Relaxed structures: Cd4SSeTe2

In Cd4SSeTe2, one Te atom in 8 (site 2 of 2) was replaced by As, Br or Sb. All runs used one cell of 32 atoms, in which the atoms and the lattice relaxed.

As substituting for Te (site 2 of 2) in Cd4SSeTe2 (R3m), 1 in 8, spin-polarized, relaxed in PBE (VASP):
{"group": "R3m", "cell": {"a": 8.886, "c": 44.083}, "sites": [["As", "3a", 0, 0, 0.9357], ["Cd", "3a", 0, 0, 0.245], ["Cd", "3a", 0, 0, 0.4981], ["Cd", "3a", 0, 0, 0.757], ["Cd", "3a", 0, 0, 0.9946], ["Cd", "9b", 0.0002, 0.5001, 0.7568], ["Cd", "9b", 0.0005, 0.5003, 0.4979], ["Cd", "9b", 0.003, 0.5015, 0.0002], ["Cd", "9b", 0.1779, 0.3559, 0.5783], ["S", "3a", 0, 0, 0.4395], ["S", "9b", 0.1667, 0.3334, 0.7728], ["Se", "3a", 0, 0, 0.1842], ["Se", "9b", 0.1667, 0.3335, 0.5175], ["Te", "3a", 0, 0, 0.6921], ["Te", "9b", 0.007, 0.5035, 0.6918], ["Te", "9b", 0.169, 0.338, 0.2693]]}

Br substituting for Te (site 2 of 2) in Cd4SSeTe2 (R3m), 1 in 8, relaxed in PBE (VASP):
{"group": "R3m", "cell": {"a": 8.983, "c": 44.27}, "sites": [["Br", "3a", 0, 0, 0.9356], ["Cd", "3a", 0, 0, 0.0044], ["Cd", "3a", 0, 0, 0.242], ["Cd", "3a", 0, 0, 0.4975], ["Cd", "3a", 0, 0, 0.7582], ["Cd", "9b", 0.014, 0.507, 0.243], ["Cd", "9b", 0.1667, 0.3334, 0.8304], ["Cd", "9b", 0.1668, 0.3337, 0.0913], ["Cd", "9b", 0.1683, 0.3366, 0.3341], ["S", "3a", 0, 0, 0.4393], ["S", "9b", 0.0001, 0.5, 0.439], ["Se", "3a", 0, 0, 0.1824], ["Se", "9b", 0.1678, 0.3355, 0.5168], ["Te", "3a", 0, 0, 0.6926], ["Te", "9b", 0.0047, 0.5024, 0.9362], ["Te", "9b", 0.1685, 0.3371, 0.0253]]}

Sb substituting for Te (site 2 of 2) in Cd4SSeTe2 (R3m), 1 in 8, spin-polarized, relaxed in PBE (VASP):
{"group": "R3m", "cell": {"a": 8.92, "c": 44.357}, "sites": [["Cd", "3a", 0, 0, 0.2446], ["Cd", "3a", 0, 0, 0.4972], ["Cd", "3a", 0, 0, 0.757], ["Cd", "3a", 0, 0, 0.9994], ["Cd", "9b", 0.0013, 0.5006, 0.0005], ["Cd", "9b", 0.1669, 0.3337, 0.0904], ["Cd", "9b", 0.167, 0.3341, 0.8309], ["Cd", "9b", 0.1707, 0.3415, 0.5766], ["S", "3a", 0, 0, 0.4393], ["S", "9b", 0.1667, 0.3335, 0.7728], ["Sb", "3a", 0, 0, 0.9371], ["Se", "3a", 0, 0, 0.1841], ["Se", "9b", 0.0009, 0.5004, 0.1831], ["Te", "3a", 0, 0, 0.6922], ["Te", "9b", 0.0011, 0.5006, 0.6926], ["Te", "9b", 0.168, 0.3361, 0.2694]]}
